Crystal record: InNi2BiSb2 (R3m)

This crystal was built from InAu2BiSb2 (R3m; itself made from AuIn2 by substitution) by replacing Au by Ni.

Method
We optimised the atoms and lattice with plane-wave PBE in VASP, keeping the symmetry. For comparison we relaxed it with the machine-learned potential PET-OMat-S.

Computing times, on virtual CPUs of a shared server
Method | k-points | One run
PBE (VASP) | 8×8×8 | 3.5 min on 1 CPU
PET-OMat-S | n/a | under 1 s on 1 CPU
One run is the wall time to compute the 6-atom cell from scratch, at fixed geometry with those k-points, plus any analysis of its bands, orbitals and charges, which differs between methods.

The density of states is a broadened average over interpolated bands, and can be 20% or more from the value at the Fermi level itself. In a related crystal, the density of states at E_F still moved on a denser k-mesh. The properties listed below are for a state with no moment on Ni.

Structure
The crystal is trigonal (R3m). Its primitive cell in POSCAR format:
InNi2BiSb2
1.0
-4.3108 0 0
2.1554 -3.7332 0
-2.1554 1.2444 8.3592
In Sb Ni Bi
1 2 2 1
Direct
0.8777 0.1223 0.367
0.6198 0.3802 0.1407
0.1368 0.8632 0.5896
0.9855 0.0145 0.0435
0.5055 0.4945 0.4835
0.3748 0.6252 0.8757

Properties
Method | Formation energy (eV/atom) | Volume per atom (Å³) | Bulk modulus (GPa) | Density of states at E_F (states/eV per atom)
PBE | −0.089 | 22.42 | n/a | 0.51
PET-OMat-S | −0.076 | 22.15 | 71 | n/a

It has no band gap in PBE.

Stability
At 0 K, PET-OMat-S finds no imaginary vibration in a supercell of 24 atoms.